Relaxed structures: Ba2Pd2SiGe5

Shear strain was applied to Ba2Pd2SiGe5 between [010] and [100]. The strain is the decrease of the right angle between them, in hundredths of a radian. Indices refer to the conventional cell of the ordered crystal (Amm2). On the tetragonal axes of the simpler crystal in which Ge and Si aren't told apart, [010] is of the type <110> and [100] is of the type <110>. Only the atoms relaxed in the strained cells.

Ba2Pd2SiGe5 (Amm2), relaxed in LDA (GPAW):
{"group": "Amm2", "cell": {"a": 6.343, "b": 6.353, "c": 10.088}, "sites": [["Ba", "2a", 0, 0, 0.9995], ["Ba", "2b", 0.5, 0, 0.5035], ["Ge", "2a", 0, 0, 0.6049], ["Ge", "8f", 0.2557, 0.2455, 0.2481], ["Pd", "2a", 0, 0, 0.3551], ["Pd", "2b", 0.5, 0, 0.8616], ["Si", "2b", 0.5, 0, 0.1043]]}

Ba2Pd2SiGe5 (Amm2), relaxed in OFR2 (VASP):
{"group": "Amm2", "cell": {"a": 6.398, "b": 6.412, "c": 10.177}, "sites": [["Ba", "2a", 0, 0, 0.9988], ["Ba", "2b", 0.5, 0, 0.5031], ["Ge", "2a", 0, 0, 0.6063], ["Ge", "8f", 0.2562, 0.2451, 0.2478], ["Pd", "2a", 0, 0, 0.3548], ["Pd", "2b", 0.5, 0, 0.8616], ["Si", "2b", 0.5, 0, 0.1056]]}

Ba2Pd2SiGe5 (Amm2), relaxed in HSE06 (our DFT code):
{"group": "Amm2", "cell": {"a": 6.415, "b": 6.407, "c": 10.356}, "sites": [["Ba", "2a", 0, 0, 0.9989], ["Ba", "2b", 0.5, 0, 0.5034], ["Ge", "2a", 0, 0, 0.606], ["Ge", "8f", 0.2573, 0.244, 0.2477], ["Pd", "2a", 0, 0, 0.3551], ["Pd", "2b", 0.5, 0, 0.8621], ["Si", "2b", 0.5, 0, 0.1048]]}

Ba2Pd2SiGe5 (Amm2), relaxed in HISS (our DFT code):
{"group": "Amm2", "cell": {"a": 6.385, "b": 6.372, "c": 10.373}, "sites": [["Ba", "2a", 0, 0, 0.9987], ["Ba", "2b", 0.5, 0, 0.5034], ["Ge", "2a", 0, 0, 0.607], ["Ge", "8f", 0.2578, 0.2434, 0.2473], ["Pd", "2a", 0, 0, 0.3555], ["Pd", "2b", 0.5, 0, 0.8621], ["Si", "2b", 0.5, 0, 0.1056]]}

Ba2Pd2SiGe5 (Amm2), relaxed in optB88-vdW (CP2K):
{"group": "Amm2", "cell": {"a": 6.589, "b": 6.61, "c": 10.455}, "sites": [["Ba", "2a", 0, 0, 0.9973], ["Ba", "2b", 0.5, 0, 0.503], ["Ge", "2a", 0, 0, 0.6045], ["Ge", "8f", 0.2574, 0.2443, 0.2483], ["Pd", "2a", 0, 0, 0.354], ["Pd", "2b", 0.5, 0, 0.8646], ["Si", "2b", 0.5, 0, 0.1048]]}

Ba2Pd2SiGe5 (Amm2), +1.2% shear strain between [010] and [100], relaxed in PBEsol (our DFT code):
{"group": "C2", "cell": {"a": 6.395, "b": 10.181, "c": 6.384, "beta": 90.69}, "sites": [["Ba", "2a", 0, 0.0007, 0], ["Ba", "2b", 0, 0.4965, 0.5], ["Ge", "2a", 0, 0.3947, 0], ["Ge", "4c", 0.2449, 0.7533, 0.2565], ["Ge", "4c", 0.2451, 0.7512, 0.7438], ["Pd", "2a", 0, 0.6446, 0], ["Pd", "2b", 0, 0.1376, 0.5], ["Si", "2b", 0, 0.8956, 0.5]]}

Ba2Pd2SiGe5 (Amm2), +1.2% shear strain between [010] and [100], relaxed in r2SCAN (our DFT code):
{"group": "C2", "cell": {"a": 6.46, "b": 10.295, "c": 6.45, "beta": 90.69}, "sites": [["Ba", "2a", 0, 0.0022, 0], ["Ba", "2b", 0, 0.4971, 0.5], ["Ge", "2a", 0, 0.3924, 0], ["Ge", "4c", 0.2439, 0.7533, 0.2575], ["Ge", "4c", 0.2441, 0.7514, 0.7429], ["Pd", "2a", 0, 0.6459, 0], ["Pd", "2b", 0, 0.1383, 0.5], ["Si", "2b", 0, 0.8933, 0.5]]}

Ba2Pd2SiGe5 (Amm2), +1.2% shear strain between [010] and [100], relaxed in HSE06 (our DFT code):
{"group": "C2", "cell": {"a": 6.408, "b": 10.356, "c": 6.415, "beta": 90.69}, "sites": [["Ba", "2a", 0, 0.0011, 0], ["Ba", "2b", 0, 0.4966, 0.5], ["Ge", "2a", 0, 0.3938, 0], ["Ge", "4c", 0.2439, 0.7533, 0.2575], ["Ge", "4c", 0.2442, 0.7513, 0.7429], ["Pd", "2a", 0, 0.6448, 0], ["Pd", "2b", 0, 0.1379, 0.5], ["Si", "2b", 0, 0.895, 0.5]]}

Ba2Pd2SiGe5 (Amm2), +1.2% shear strain between [010] and [100], relaxed in HISS (our DFT code):
{"group": "C2", "cell": {"a": 6.372, "b": 10.373, "c": 6.385, "beta": 90.69}, "sites": [["Ba", "2a", 0, 0.0014, 0], ["Ba", "2b", 0, 0.4967, 0.5], ["Ge", "2a", 0, 0.3927, 0], ["Ge", "4c", 0.2432, 0.7537, 0.258], ["Ge", "4c", 0.2436, 0.7519, 0.7425], ["Pd", "2a", 0, 0.6445, 0], ["Pd", "2b", 0, 0.1379, 0.5], ["Si", "2b", 0, 0.8943, 0.5]]}

Ba2Pd2SiGe5 (Amm2), +2.4% shear strain between [010] and [100], relaxed in PBEsol (our DFT code):
{"group": "C2", "cell": {"a": 6.395, "b": 10.181, "c": 6.384, "beta": 91.38}, "sites": [["Ba", "2a", 0, 0.0007, 0], ["Ba", "2b", 0, 0.4965, 0.5], ["Ge", "2a", 0, 0.3947, 0], ["Ge", "4c", 0.2449, 0.7542, 0.2566], ["Ge", "4c", 0.2451, 0.7503, 0.7439], ["Pd", "2a", 0, 0.6445, 0], ["Pd", "2b", 0, 0.1376, 0.5], ["Si", "2b", 0, 0.8956, 0.5]]}

Ba2Pd2SiGe5 (Amm2), +2.4% shear strain between [010] and [100], relaxed in r2SCAN (our DFT code):
{"group": "C2", "cell": {"a": 6.46, "b": 10.295, "c": 6.451, "beta": 91.38}, "sites": [["Ba", "2a", 0, 0.0022, 0], ["Ba", "2b", 0, 0.4971, 0.5], ["Ge", "2a", 0, 0.3924, 0], ["Ge", "4c", 0.2437, 0.7541, 0.2577], ["Ge", "4c", 0.2443, 0.7506, 0.7432], ["Pd", "2a", 0, 0.6458, 0], ["Pd", "2b", 0, 0.1382, 0.5], ["Si", "2b", 0, 0.8933, 0.5]]}

Ba2Pd2SiGe5 (Amm2), +2.4% shear strain between [010] and [100], relaxed in HSE06 (our DFT code):
{"group": "C2", "cell": {"a": 6.408, "b": 10.356, "c": 6.415, "beta": 91.38}, "sites": [["Ba", "2a", 0, 0.0012, 0], ["Ba", "2b", 0, 0.4967, 0.5], ["Ge", "2a", 0, 0.3935, 0], ["Ge", "4c", 0.2438, 0.7543, 0.2577], ["Ge", "4c", 0.2443, 0.7507, 0.7431], ["Pd", "2a", 0, 0.6447, 0], ["Pd", "2b", 0, 0.1377, 0.5], ["Si", "2b", 0, 0.8948, 0.5]]}

Ba2Pd2SiGe5 (Amm2), +2.4% shear strain between [010] and [100], relaxed in HISS (our DFT code):
{"group": "C2", "cell": {"a": 6.372, "b": 10.373, "c": 6.386, "beta": 91.38}, "sites": [["Ba", "2a", 0, 0.0015, 0], ["Ba", "2b", 0, 0.4968, 0.5], ["Ge", "2a", 0, 0.3924, 0], ["Ge", "4c", 0.243, 0.7547, 0.2583], ["Ge", "4c", 0.2438, 0.7512, 0.7428], ["Pd", "2a", 0, 0.6444, 0], ["Pd", "2b", 0, 0.1378, 0.5], ["Si", "2b", 0, 0.894, 0.5]]}

Ba2Pd2SiGe5 (Amm2), +3.6% shear strain between [010] and [100], relaxed in PBEsol (our DFT code):
{"group": "C2", "cell": {"a": 6.396, "b": 10.181, "c": 6.385, "beta": 92.06}, "sites": [["Ba", "2a", 0, 0.0008, 0], ["Ba", "2b", 0, 0.4966, 0.5], ["Ge", "2a", 0, 0.3946, 0], ["Ge", "4c", 0.2448, 0.7549, 0.2568], ["Ge", "4c", 0.2452, 0.7497, 0.7441], ["Pd", "2a", 0, 0.6444, 0], ["Pd", "2b", 0, 0.1375, 0.5], ["Si", "2b", 0, 0.8955, 0.5]]}

Ba2Pd2SiGe5 (Amm2), +3.6% shear strain between [010] and [100], relaxed in LDA (GPAW):
{"group": "C2", "cell": {"a": 6.354, "b": 10.088, "c": 6.344, "beta": 92.06}, "sites": [["Ba", "2a", 0, 0.0006, 0], ["Ba", "2b", 0, 0.4966, 0.5], ["Ge", "2a", 0, 0.395, 0], ["Ge", "4c", 0.2453, 0.7541, 0.2561], ["Ge", "4c", 0.2457, 0.7498, 0.7448], ["Pd", "2a", 0, 0.6447, 0], ["Pd", "2b", 0, 0.1382, 0.5], ["Si", "2b", 0, 0.8956, 0.5]]}

Ba2Pd2SiGe5 (Amm2), +3.6% shear strain between [010] and [100], relaxed in r2SCAN (our DFT code):
{"group": "C2", "cell": {"a": 6.461, "b": 10.295, "c": 6.451, "beta": 92.06}, "sites": [["Ba", "2a", 0, 0.0023, 0], ["Ba", "2b", 0, 0.4971, 0.5], ["Ge", "2a", 0, 0.3924, 0], ["Ge", "4c", 0.2436, 0.7547, 0.2579], ["Ge", "4c", 0.2444, 0.7501, 0.7434], ["Pd", "2a", 0, 0.6457, 0], ["Pd", "2b", 0, 0.1382, 0.5], ["Si", "2b", 0, 0.8933, 0.5]]}

Ba2Pd2SiGe5 (Amm2), +3.6% shear strain between [010] and [100], relaxed in OFR2 (VASP):
{"group": "C2", "cell": {"a": 6.413, "b": 10.178, "c": 6.399, "beta": 92.06}, "sites": [["Ba", "2a", 0, 0.0013, 0], ["Ba", "2b", 0, 0.4969, 0.5], ["Ge", "2a", 0, 0.3935, 0], ["Ge", "4c", 0.2446, 0.755, 0.2567], ["Ge", "4c", 0.2452, 0.7497, 0.7443], ["Pd", "2a", 0, 0.6449, 0], ["Pd", "2b", 0, 0.1382, 0.5], ["Si", "2b", 0, 0.8944, 0.5]]}

Ba2Pd2SiGe5 (Amm2), +3.6% shear strain between [010] and [100], relaxed in HSE06 (our DFT code):
{"group": "C2", "cell": {"a": 6.409, "b": 10.356, "c": 6.416, "beta": 92.06}, "sites": [["Ba", "2a", 0, 0.0013, 0], ["Ba", "2b", 0, 0.4968, 0.5], ["Ge", "2a", 0, 0.3933, 0], ["Ge", "4c", 0.2436, 0.755, 0.2578], ["Ge", "4c", 0.2444, 0.7502, 0.7434], ["Pd", "2a", 0, 0.6445, 0], ["Pd", "2b", 0, 0.1376, 0.5], ["Si", "2b", 0, 0.8946, 0.5]]}

Ba2Pd2SiGe5 (Amm2), +3.6% shear strain between [010] and [100], relaxed in HISS (our DFT code):
{"group": "C2", "cell": {"a": 6.373, "b": 10.373, "c": 6.386, "beta": 92.06}, "sites": [["Ba", "2a", 0, 0.0016, 0], ["Ba", "2b", 0, 0.4969, 0.5], ["Ge", "2a", 0, 0.3921, 0], ["Ge", "4c", 0.2429, 0.7554, 0.2584], ["Ge", "4c", 0.2441, 0.7508, 0.743], ["Pd", "2a", 0, 0.6443, 0], ["Pd", "2b", 0, 0.1377, 0.5], ["Si", "2b", 0, 0.8937, 0.5]]}

Ba2Pd2SiGe5 (Amm2), +3.6% shear strain between [010] and [100], relaxed in optB88-vdW (CP2K):
{"group": "C2", "cell": {"a": 6.612, "b": 10.454, "c": 6.59, "beta": 92.06}, "sites": [["Ba", "2a", 0, 0.0028, 0], ["Ba", "2b", 0, 0.4971, 0.5], ["Ge", "2a", 0, 0.3955, 0], ["Ge", "4c", 0.2441, 0.7534, 0.258], ["Ge", "4c", 0.2444, 0.7501, 0.7433], ["Pd", "2a", 0, 0.6458, 0], ["Pd", "2b", 0, 0.1353, 0.5], ["Si", "2b", 0, 0.8952, 0.5]]}
